PtAg2Cu4 (R3m)

The starting structure is that of Cu (Fm-3m), with 1/7 of the Cu replaced by Pt and 2/7 of the Cu replaced by Ag in one ordered arrangement.

Method
r2SCAN: meta-GGA DFT (our DFT code), gave the structure
PBEsol: plane-wave DFT (our DFT code), relaxed for itself
MACE-MPA-0: machine-learned potential, relaxed for itself
HISS: hybrid DFT (our DFT code), at the r2SCAN geometry

Computing times, on virtual CPUs of a shared AMD EPYC server
Method | k-points | One run
r2SCAN (our DFT code) | 14×14×14 | 3 min on 2 CPUs
r2SCAN (VASP) | 14×14×14 | not given
PBEsol (our DFT code) | 14×14×14 | 3.5 min on 1 CPU
HSE06 (our DFT code) | 13×13×13 | 2.3 min on 16 CPUs
HISS (our DFT code) | 13×13×13 | 1.9 min on 16 CPUs
MACE-MPA-0 | n/a | under 1 s on 1 CPU
One run is the wall time to compute the 7-atom cell from scratch, at fixed geometry with those k-points, plus any analysis of its bands, orbitals and charges, which differs between methods.

HISS tends to make a metal's bands too wide and its moments too large, so a GGA is often nearer to measurement. HISS is a doubly range-separated hybrid on PBE, with exact exchange only at middle range. The density of states is a broadened average over interpolated bands, and can be 20% or more from the value at the Fermi level itself.

Properties
Property | r2SCAN | PBEsol | MACE-MPA-0 | HISS
Formation energy (eV/atom) | 0.027 | 0.028 | 0.021 | n/a
Volume per atom (Å³) | 13.85 | 13.56 | 14.41 | n/a
Bulk modulus (GPa) | n/a | 163 | 126 | n/a
Density of states at E_F (states/eV per atom) | 0.31 | 0.32 | n/a | 0.24
Shear modulus (GPa) | n/a | 50 | 43 | n/a
Debye temperature from elasticity (K) | n/a | 291 | 272 | n/a
Highest phonon at Γ (cm⁻¹) | n/a | 254 | 230 | n/a

It has no band gap in r2SCAN. It has none in HSE06 or HISS either.

Stability
At 0 K, PBEsol finds no imaginary vibration at the zone centre. In r2SCAN it is unstable against its elements.

Structure
The crystal is trigonal (R3m). Its primitive cell in fractional coordinates:
a, b, c = 2.722, 2.722, 15.188 Å; α, β, γ = 95.14°, 90°, 120°
Cu 0.9969 0.9939 0.9908
Cu 0.4245 0.849 0.2736
Cu 0.578 0.156 0.7341
Cu 0.2875 0.575 0.8625
Ag 0.1399 0.2799 0.4198
Ag 0.8622 0.7245 0.5867
Pt 0.7108 0.4217 0.1325